Relaxed structures: GaAlO3

One point defect at a time was put into GaAlO3: O vacancy; Ga vacancy; Al-on-Ga antisite. The perfect cell has 40 atoms. Its lattice was held, and the atoms relaxed.

A neutral O vacancy in GaAlO3 (R-3), 40-atom cell, relaxed in PBEsol:
39
Lattice="0 5.6392 4.4176 4.8837 2.8196 -4.4176 -4.8837 2.8196 -4.4176" pbc="T T T"
Al -0.019 5.631 -6.849
O 0.724 4.335 -5.561
O -1.477 5.682 -5.553
O 0.797 6.915 -5.548
Ga -2.431 4.224 -4.78
Ga 0.01 8.481 -4.752
Ga 2.474 4.212 -4.74
Ga 0.021 5.636 -4.09
O -3.235 2.972 -3.281
O 1.673 2.964 -3.27
O -0.948 4.186 -3.27
O 3.944 4.202 -3.268
O 1.738 5.533 -3.264
O 1.513 8.411 -3.292
O -0.711 9.751 -3.278
O -3.095 5.551 -3.209
O -0.769 7.168 -3.245
Al -2.452 7.126 -2.457
Al 0.02 2.822 -2.395
Al 2.453 7.04 -2.403
Al -2.456 4.172 -2.037
Al 2.437 4.238 -1.987
Al 0.03 8.458 -1.995
O 0.715 1.514 -1.111
O -1.493 2.879 -1.122
O 0.781 4.082 -1.121
O 3.155 5.725 -1.12
O -3.853 7.066 -1.126
O 0.947 7.075 -1.146
O -1.629 8.29 -1.121
O 3.239 8.303 -1.135
Ga -0.369 5.632 -0.667
Ga 2.375 7.011 0.323
Ga 0.03 2.858 0.361
Ga -2.414 7.073 0.382
O -0.785 4.359 1.172
O 1.501 5.617 1.196
O -0.717 6.987 1.199
Al 0.009 5.648 2.348
